Computed properties of Co4Pd (P-3m1)

The starting structure is that of Co (P6_3/mmc), with 1/5 of the Co replaced by Pd in one ordered arrangement.

Method
Structure relaxed by PBEsol in a DFT program. Relaxed separately: the machine-learned potential PET-OMat-S and r2SCAN.

Computing times, on virtual CPUs of a shared AMD EPYC server
Method | k-points | One run
PBEsol | 16×16×2 | 1.8 min on 1 CPU
r2SCAN | 16×16×2 | 1.7 min on 1 CPU
PET-OMat-S | n/a | under 1 s on 1 CPU
One run is the wall time to compute the 10-atom cell from scratch, at fixed geometry with those k-points, plus any analysis of its bands, orbitals and charges, which differs between methods.

Bulk Co4Pd was computed with parallel spins. At its relaxed geometry under PBEsol, one antiparallel start ends within 15 meV per magnetic atom, so the true order is left open.

Structure
The crystal is trigonal (P-3m1). Its primitive cell in JSON:
{"lattice_angstrom": [[2.5456, 0.0, 0.0], [-1.2728, 2.2046, 0.0], [0.0, 0.0, 20.3032]], "species": ["Co", "Co", "Co", "Co", "Co", "Co", "Co", "Co", "Pd", "Pd"], "fractional": [[0.6667, 0.3333, 0.7616], [0.3333, 0.6667, 0.8556], [0.6667, 0.3333, 0.9526], [0.3333, 0.6667, 0.0474], [0.6667, 0.3333, 0.1444], [0.3333, 0.6667, 0.2384], [0.3333, 0.6667, 0.4536], [0.6667, 0.3333, 0.5464], [0.3333, 0.6667, 0.6541], [0.6667, 0.3333, 0.3459]]}

Stability
At 0 K, PBEsol finds no imaginary vibration at the zone centre. In PBEsol it is unstable against its elements.

Properties
Property | PBEsol | PET-OMat-S | r2SCAN
Formation energy (eV/atom) | 0.073 | 0.057 | 0.046
Spin moment per atom (μB) | 1.39 | n/a | 1.53
Volume per atom (Å³) | 11.39 | 11.89 | 11.71
Bulk modulus (GPa) | 231 | 178 | 210

It has no band gap in PBEsol, and the states at the Fermi level are mainly Co d.